Crystal record: WV2Ru (Fm-3m)

WV2Ru was built from WMo2Ru (Fm-3m; itself made from Nb2WRu by substitution) by replacing Mo by V.

PBEsol: plane-wave DFT (VASP), gave the structure
PET-OMAD-S: machine-learned potential, relaxed for itself

Computing times, on virtual CPUs of a shared server
Method | k-points | One run
PBEsol (VASP) | 10×10×10 | 92 s on 1 CPU
r2SCAN (VASP) | 10×10×10 | 3.9 min on 1 CPU
PET-OMAD-S | n/a | 1.1 s on 1 CPU
One run is the wall time to compute the 4-atom cell from scratch, at fixed geometry with those k-points, plus any analysis of its bands, orbitals and charges, which differs between methods.

The thermal expansion is from quasi-harmonic theory to first order, for the perfect crystal. Against 85 measured crystals, PBEsol's mean coefficient was typically 8% off in insulators and 12% in metals, mostly too low, and one time in ten a quarter off or more. The phonons were computed in supercells, with k-meshes of their own and a smearing of 0.3 eV. The learned potential's expansion is only a rough guide: typically 10% off PBEsol's, and at times a third or more. A metal's electrons add a small part, which the learned potential leaves out. The heat capacity is that of harmonic phonons and any free electrons at the static lattice, with the work of expansion. Against 97 measured crystals, PBEsol's heat capacity was typically 1.5% off, and one time in ten 5% or more.

data_WV2Ru
_symmetry_space_group_name_H-M 'Fm-3m'
_symmetry_Int_Tables_number 225
_cell_length_a 6.019
_cell_length_b 6.019
_cell_length_c 6.019
_cell_angle_alpha 90
_cell_angle_beta 90
_cell_angle_gamma 90
loop_
_atom_site_label
_atom_site_fract_x
_atom_site_fract_y
_atom_site_fract_z
V1 0.25 0.25 0.25
Ru1 0 0 0.5
W1 0 0 0

At 0 K, PBEsol finds no imaginary vibration at the zone centre.

Property | Method and value
Formation energy (eV/atom) | PBEsol gives −0.202, PET-OMAD-S gives −0.215
Volume per atom (Å³) | PBEsol gives 13.63, PET-OMAD-S gives 13.62
Mean linear thermal expansion coefficient at 300 K (10⁻⁶/K) | PBEsol gives 6.03, PET-OMAD-S gives 6.10
Heat capacity at constant pressure at 300 K (J/(K·mol of atoms)) | PBEsol gives 23.5, PET-OMAD-S gives 23.1

It has no band gap in PBEsol, and the states at the Fermi level are mainly V d and Ru d.